Relaxed structures: GeSi2

Films of GeSi2 were cut with (001), (100), (110) or (101) faces. Hydrogen caps every broken bond. Indices refer to the conventional cell of the ordered crystal (I41/amd). On the cubic axes of the simpler crystal in which Si and Ge aren't told apart, (001) is of the type {100}, (100) is of the type {110}, (110) is of the type {100} and (101) is of the type {331}. The in-plane lattice was held at the bulk's, and all atoms relaxed.

GeSi2 (I41/amd), relaxed in HSE06:
{"group": "I4_1/amd", "origin": 2, "cell": {"a": 3.899, "c": 16.524}, "sites": [["Ge", "4b", 0, 0.25, 0.375], ["Si", "8e", 0, 0.25, 0.0404]]}

GeSi2 (I41/amd), relaxed in r2SCAN+rVV10:
{"group": "I4_1/amd", "origin": 2, "cell": {"a": 3.89, "c": 16.478}, "sites": [["Ge", "4a", 0, 0.25, 0.875], ["Si", "8e", 0, 0.25, 0.2096]]}

The (001) surface of GeSi2 (I41/amd), 12.4 Å film, hydrogen-capped, relaxed in HSE06:
13
Lattice="3.8994 0 0 0 3.8994 0 0 0 25.6928" pbc="T T F"
H 1.95 0.805 6.436
H 1.95 3.095 6.436
Si 1.95 1.95 7.355
Ge 0 1.95 8.721
Si 0 0 10.117
Si 1.95 0 11.449
Ge 1.95 1.95 12.846
Si 0 1.95 14.243
Si 0 0 15.576
Ge 1.95 0 16.971
Si 1.95 1.95 18.338
H 0.805 1.95 19.257
H 3.095 1.95 19.257

The (001) surface of GeSi2 (I41/amd), 12.4 Å film, hydrogen-capped, relaxed in PBEsol:
13
Lattice="3.894 0 0 0 3.894 0 0 0 25.6928" pbc="T T F"
H 1.947 0.782 6.447
H 1.947 3.112 6.447
Si 1.947 1.947 7.369
Ge 0 1.947 8.733
Si 0 0 10.124
Si 1.947 0 11.453
Ge 1.947 1.947 12.846
Si 0 1.947 14.24
Si 0 0 15.569
Ge 1.947 0 16.96
Si 1.947 1.947 18.323
H 0.782 1.947 19.246
H 3.112 1.947 19.246

The (001) surface of GeSi2 (I41/amd), 12.4 Å film, hydrogen-capped, relaxed in r2SCAN:
13
Lattice="3.8983 0 0 0 3.8983 0 0 0 25.6928" pbc="T T F"
H 1.949 0.805 6.445
H 1.949 3.094 6.445
Si 1.949 1.949 7.363
Ge 0 1.949 8.724
Si 0 0 10.118
Si 1.949 0 11.451
Ge 1.949 1.949 12.846
Si 0 1.949 14.242
Si 0 0 15.575
Ge 1.949 0 16.968
Si 1.949 1.949 18.33
H 0.805 1.949 19.248
H 3.094 1.949 19.248

The (100) surface of GeSi2 (I41/amd), 7.8 Å film, hydrogen-capped, relaxed in HSE06:
36
Lattice="16.5236 0 0 0 3.8994 0 0 0 21.3772" pbc="T T F"
H 4.941 0 6.491
H 7.451 1.95 6.491
H 10.559 0 6.606
H 15.998 0 6.578
H 1.834 1.95 6.606
H 12.918 1.95 6.578
Ge 4.086 0 7.771
Si 9.674 0 7.809
Si 15.116 0 7.784
Si 2.718 1.95 7.809
Ge 8.307 1.95 7.771
Si 13.8 1.95 7.784
Si 5.53 0 9.681
Si 11.011 0 9.735
Ge 16.508 0 9.736
Si 1.382 1.95 9.735
Si 6.863 1.95 9.681
Ge 12.408 1.95 9.736
Ge 4.146 0 11.642
Si 9.643 0 11.642
Si 2.749 1.95 11.642
Ge 8.247 1.95 11.642
Si 15.125 0 11.697
Si 13.792 1.95 11.697
Ge 0.045 0 13.606
Si 5.538 0 13.593
Si 10.98 0 13.568
Si 1.413 1.95 13.568
Si 6.854 1.95 13.593
Ge 12.347 1.95 13.606
H 4.656 0 14.799
H 10.096 0 14.771
H 2.297 1.95 14.771
H 7.736 1.95 14.799
H 15.713 0 14.887
H 13.203 1.95 14.887

The (100) surface of GeSi2 (I41/amd), 7.8 Å film, hydrogen-capped, relaxed in PBEsol:
36
Lattice="16.4857 0 0 0 3.894 0 0 0 21.3772" pbc="T T F"
H 4.949 0 6.497
H 7.415 1.947 6.497
H 10.542 0 6.6
H 15.977 0 6.572
H 1.822 1.947 6.6
H 12.873 1.947 6.572
Ge 4.08 0 7.78
Si 9.649 0 7.814
Si 15.083 0 7.786
Si 2.716 1.947 7.814
Ge 8.284 1.947 7.78
Si 13.767 1.947 7.786
Si 5.517 0 9.688
Si 10.985 0 9.736
Ge 16.472 0 9.734
Si 1.379 1.947 9.736
Si 6.847 1.947 9.688
Ge 12.378 1.947 9.734
Ge 4.135 0 11.643
Si 9.622 0 11.642
Si 2.742 1.947 11.642
Ge 8.229 1.947 11.643
Si 15.09 0 11.689
Si 13.76 1.947 11.689
Ge 0.041 0 13.597
Si 5.524 0 13.591
Si 10.958 0 13.563
Si 1.406 1.947 13.563
Si 6.84 1.947 13.591
Ge 12.323 1.947 13.597
H 4.63 0 14.805
H 10.065 0 14.777
H 2.299 1.947 14.777
H 7.734 1.947 14.805
H 15.658 0 14.88
H 13.192 1.947 14.88

The (100) surface of GeSi2 (I41/amd), 7.8 Å film, hydrogen-capped, relaxed in r2SCAN:
36
Lattice="16.5137 0 0 0 3.8983 0 0 0 21.3772" pbc="T T F"
H 4.94 0 6.501
H 7.446 1.949 6.501
H 10.547 0 6.605
H 15.991 0 6.582
H 1.838 1.949 6.605
H 12.908 1.949 6.582
Ge 4.083 0 7.778
Si 9.666 0 7.811
Si 15.108 0 7.787
Si 2.719 1.949 7.811
Ge 8.302 1.949 7.778
Si 13.791 1.949 7.787
Si 5.526 0 9.684
Si 11.005 0 9.734
Ge 16.5 0 9.735
Si 1.38 1.949 9.734
Si 6.859 1.949 9.684
Ge 12.399 1.949 9.735
Ge 4.142 0 11.642
Si 9.637 0 11.643
Si 2.748 1.949 11.643
Ge 8.243 1.949 11.642
Si 15.116 0 11.694
Si 13.783 1.949 11.694
Ge 0.045 0 13.6
Si 5.534 0 13.59
Si 10.976 0 13.566
Si 1.409 1.949 13.566
Si 6.851 1.949 13.59
Ge 12.34 1.949 13.6
H 4.651 0 14.795
H 10.095 0 14.772
H 2.291 1.949 14.772
H 7.734 1.949 14.795
H 15.703 0 14.876
H 13.196 1.949 14.876

The (110) surface of GeSi2 (I41/amd), 12.4 Å film, hydrogen-capped, relaxed in HSE06:
39
Lattice="5.5146 0 0 -2.7573 8.2618 0 0 0 25.8074" pbc="T T F"
H 3.608 0.812 6.44
H -0.851 7.45 6.44
H 0.848 3.511 6.471
H 1.909 4.751 6.471
H 4.771 1.869 6.558
H -2.014 6.392 6.558
Ge 2.757 0 7.394
Si 0.055 2.737 7.434
Si 2.703 5.525 7.434
Ge -1.379 4.131 8.747
Si 1.412 1.396 8.786
Si 1.345 6.866 8.786
Ge 0 0 10.143
Si 2.779 2.734 10.154
Si -0.022 5.528 10.154
Si 4.144 1.399 11.53
Ge 1.379 4.131 11.519
Si -1.387 6.863 11.53
Ge 2.757 0 12.904
Si 0 2.734 12.904
Si 2.757 5.528 12.904
Si 1.37 1.399 14.277
Ge -1.379 4.131 14.288
Si 1.387 6.863 14.277
Ge 0 0 15.664
Si 2.735 2.734 15.654
Si 0.022 5.528 15.654
Si 4.102 1.396 17.022
Si -1.345 6.866 17.022
Ge 1.379 4.131 17.06
Ge 2.757 0 18.413
Si -0.055 2.737 18.373
Si 2.812 5.525 18.373
H 0.744 1.869 19.249
H 2.014 6.392 19.249
H -0.848 3.511 19.337
H 3.606 4.751 19.337
H 1.906 0.812 19.368
H 0.851 7.45 19.368

The (110) surface of GeSi2 (I41/amd), 12.4 Å film, hydrogen-capped, relaxed in PBEsol:
39
Lattice="5.5069 0 0 -2.7535 8.2429 0 0 0 25.8074" pbc="T T F"
H 3.622 0.827 6.459
H 0.859 3.518 6.472
H 1.895 4.725 6.472
H -0.868 7.416 6.459
H 4.75 1.845 6.566
H -1.996 6.398 6.566
Ge 2.753 0 7.408
Si 0.056 2.73 7.443
Si 2.698 5.513 7.443
Si 1.411 1.392 8.795
Ge -1.377 4.121 8.752
Si 1.342 6.85 8.795
Ge 0 0 10.148
Si 2.777 2.729 10.159
Si -0.023 5.513 10.159
Si 4.139 1.395 11.533
Ge 1.377 4.121 11.521
Si -1.385 6.847 11.533
Ge 2.753 0 12.904
Si 0 2.728 12.904
Si 2.753 5.515 12.904
Si 1.368 1.395 14.275
Ge -1.377 4.121 14.286
Si 1.385 6.847 14.275
Si 2.73 2.729 15.649
Si 0.023 5.513 15.649
Ge 0 0 15.659
Si 4.096 1.392 17.012
Si -1.342 6.85 17.012
Ge 1.377 4.121 17.056
Ge 2.753 0 18.399
Si -0.056 2.73 18.364
Si 2.809 5.513 18.364
H 0.757 1.845 19.242
H 1.996 6.398 19.242
H 1.885 0.827 19.348
H -0.859 3.518 19.335
H 3.612 4.725 19.335
H 0.868 7.416 19.348

The (110) surface of GeSi2 (I41/amd), 12.4 Å film, hydrogen-capped, relaxed in r2SCAN:
39
Lattice="5.513 0 0 -2.7565 8.2568 0 0 0 25.8074" pbc="T T F"
H 3.604 0.814 6.456
H 0.847 3.507 6.474
H 1.909 4.75 6.474
H -0.848 7.443 6.456
H 4.766 1.867 6.561
H -2.009 6.39 6.561
Ge 2.756 0 7.406
Si 0.052 2.733 7.436
Si 2.704 5.523 7.436
Ge -1.378 4.128 8.747
Si 1.409 1.394 8.789
Si 1.347 6.863 8.789
Ge 0 0 10.147
Si 2.778 2.734 10.154
Si -0.021 5.522 10.154
Si 4.142 1.398 11.531
Ge 1.378 4.128 11.52
Si -1.386 6.859 11.531
Ge 2.756 0 12.904
Si 0 2.733 12.904
Si 2.756 5.523 12.904
Si 1.371 1.398 14.277
Ge -1.378 4.128 14.288
Si 1.386 6.859 14.277
Ge 0 0 15.661
Si 2.735 2.734 15.654
Si 0.021 5.522 15.654
Si 4.104 1.394 17.019
Si -1.347 6.863 17.019
Ge 1.378 4.128 17.061
Ge 2.756 0 18.401
Si -0.052 2.733 18.371
Si 2.809 5.523 18.371
H 0.747 1.867 19.247
H 2.01 6.39 19.247
H -0.847 3.507 19.334
H 3.604 4.75 19.334
H 1.909 0.814 19.351
H 0.848 7.443 19.351

The (101) surface of GeSi2 (I41/amd), 15.2 Å film, hydrogen-capped, relaxed in HSE06:
30
Lattice="3.8994 0 0 -1.9497 8.4887 0 0 0 30.0976" pbc="T T F"
H 1.95 3.495 6.517
H 0 6.51 7.351
H 0 0.358 7.824
Ge 1.95 4.045 7.956
Si 0 5.365 8.311
Si 0 0.919 9.21
Si 1.95 2.213 9.495
Si 0 6.23 10.491
Ge 1.95 7.595 10.781
Ge 1.95 3.117 11.72
Si 0 4.475 12.059
Si 0 0.018 12.999
Si 1.95 1.315 13.306
Si 0 5.33 14.255
Ge 1.95 6.692 14.572
Ge 1.95 2.228 15.526
Si 0 3.59 15.843
Si 1.95 7.605 16.792
Si 1.95 0.414 17.099
Si 0 4.445 18.039
Ge 1.95 5.803 18.378
Ge 1.95 1.325 19.316
Si 0 2.69 19.607
Si 1.95 6.707 20.603
Si 0 8.001 20.888
Si 0 3.555 21.787
Ge 1.95 4.875 22.141
H 1.95 0.073 22.273
H 0 2.41 22.746
H 1.95 5.425 23.581

The (101) surface of GeSi2 (I41/amd), 15.2 Å film, hydrogen-capped, relaxed in PBEsol:
30
Lattice="3.894 0 0 -1.947 8.4697 0 0 0 30.0976" pbc="T T F"
H 1.947 3.496 6.523
H 0 6.523 7.363
H 0 0.347 7.82
Ge 1.947 4.046 7.972
Si 0 5.363 8.327
Si 0 0.919 9.216
Si 1.947 2.212 9.501
Si 0 6.221 10.504
Ge 1.947 7.583 10.791
Ge 1.947 3.111 11.723
Si 0 4.464 12.063
Si 0 0.021 13.004
Si 1.947 1.315 13.31
Si 0 5.317 14.255
Ge 1.947 6.676 14.571
Ge 1.947 2.224 15.527
Si 0 3.583 15.843
Si 1.947 7.585 16.788
Si 1.947 0.409 17.094
Si 0 4.436 18.035
Ge 1.947 5.789 18.375
Ge 1.947 1.317 19.307
Si 0 2.679 19.594
Si 1.947 6.688 20.597
Si 0 7.981 20.882
Si 0 3.537 21.771
Ge 1.947 4.854 22.126
H 1.947 0.084 22.277
H 0 2.378 22.734
H 1.947 5.404 23.575

The (101) surface of GeSi2 (I41/amd), 15.2 Å film, hydrogen-capped, relaxed in r2SCAN:
30
Lattice="3.8983 0 0 -1.9491 8.4838 0 0 0 30.0976" pbc="T T F"
H 1.949 3.495 6.53
H 0 6.507 7.352
H 0 0.358 7.827
Ge 1.949 4.046 7.965
Si 0 5.364 8.314
Si 0 0.919 9.212
Si 1.949 2.213 9.499
Si 0 6.23 10.493
Ge 1.949 7.592 10.783
Ge 1.949 3.116 11.722
Si 0 4.473 12.059
Si 0 0.018 12.999
Si 1.949 1.316 13.308
Si 0 5.328 14.255
Ge 1.949 6.688 14.571
Ge 1.949 2.227 15.526
Si 0 3.587 15.843
Si 1.949 7.599 16.79
Si 1.949 0.413 17.098
Si 0 4.443 18.039
Ge 1.949 5.799 18.376
Ge 1.949 1.323 19.314
Si 0 2.685 19.605
Si 1.949 6.702 20.599
Si 0 7.996 20.885
Si 0 3.551 21.784
Ge 1.949 4.869 22.132
H 1.949 0.074 22.271
H 0 2.408 22.745
H 1.949 5.42 23.567

The (101) surface of GeSi2 (I41/amd), 15.2 Å film, hydrogen-capped, relaxed in r2SCAN+rVV10:
30
Lattice="3.8901 0 0 -1.9451 8.4653 0 0 0 30.0976" pbc="T T F"
H 1.945 3.486 6.54
H 0 6.507 7.366
H 0 0.346 7.832
Ge 1.945 4.039 7.975
Si 0 5.359 8.324
Si 0 0.912 9.217
Si 1.945 2.207 9.506
Si 0 6.216 10.503
Ge 1.945 7.576 10.793
Ge 1.945 3.107 11.726
Si 0 4.46 12.063
Si 0 0.018 13.004
Si 1.945 1.313 13.312
Si 0 5.315 14.255
Ge 1.945 6.672 14.571
Ge 1.945 2.223 15.526
Si 0 3.58 15.843
Si 1.945 7.582 16.785
Si 1.945 0.412 17.093
Si 0 4.436 18.034
Ge 1.945 5.789 18.371
Ge 1.945 1.32 19.305
Si 0 2.68 19.595
Si 1.945 6.688 20.592
Si 0 7.983 20.881
Si 0 3.536 21.774
Ge 1.945 4.856 22.122
H 1.945 0.084 22.266
H 0 2.388 22.732
H 1.945 5.41 23.557
